Computed properties of BaCd2C3N6 (C2/m)

This crystal was built from CdCN2 (R-3m) by replacing 33.3% of the Cd by Ba in an ordered pattern.

How was it computed?
We optimised the atoms and lattice with plane-wave PBEsol in VASP, keeping the symmetry. We then ran the hybrid HSE06 (Quantum ESPRESSO) on the result.

Computing times, on virtual CPUs of a shared Intel Xeon server
Method | k-points | One run
PBEsol (VASP) | 5×5×5 | not given
TPSS (VASP) | 5×5×5 | not given
MS0 (VASP) | 5×5×5 | not given
HSE06 (Quantum ESPRESSO) | 3×3×3 | 13 min on 16 CPUs
DD-RSH-CAM (VASP) | 3×3×3 | not given
One run is the wall time to compute the 12-atom cell from scratch, at fixed geometry with those k-points, plus any analysis of its bands, orbitals and charges, which differs between methods. One run of DD-RSH-CAM (VASP) leaves out the run for its permittivity.

The HSE06 k-mesh misses a band edge, which was reached by a step of 0.11 eV along the PBEsol bands. The formation energy's elemental references include diamond-cubic C. The thermal expansion is from quasi-harmonic theory to first order, for the perfect crystal. Against 85 measured crystals, PBEsol's mean coefficient was typically 8% off in insulators and 12% in metals, mostly too low, and one time in ten a quarter off or more. The phonons were computed in supercells, with k-meshes of their own.

Where are the atoms?
The crystal is monoclinic (C2/m). Its primitive cell in POSCAR format:
BaCd2C3N6
1.0
0 2.1871 -4.9516
0 -6.4482 0.0505
-5.593 3.2241 -0.0252
C N Ba Cd
3 6 1 2
Direct
0.5 0.8095 0.619
0.5 0.1905 0.381
0.5 0.5 0
0.7498 0.9103 0.6214
0.7498 0.2889 0.3786
0.7414 0.5315 0
0.2586 0.4685 0
0.2502 0.7111 0.6214
0.2502 0.0897 0.3786
0 0 0
0 0.3345 0.6689
0 0.6655 0.3311

What is known of its stability?
At 0 K, PBEsol finds a vibration that is very soft or unstable. Its PBEsol energy of mixing from CdCN2 and BaCN2 in the R-3m structure is +9 meV/atom.

What does the calculation predict?
Method | Band gap (eV) | Formation energy (eV/atom) | Volume per atom (Å³) | Mean linear thermal expansion coefficient at 300 K (10⁻⁶/K)
PBEsol | 2.46 | −0.251 | 14.83 | 8.53
HSE06 | 3.58 | n/a | n/a | n/a

In PBEsol the gap is indirect; the valence edge is mainly N p. Local-orbital BLYP in the program SIESTA disagrees on the volume per atom, giving 16.38 Å³. The hybrid DD-RSH-CAM in the program VASP disagrees on the band gap, giving 4.61 eV.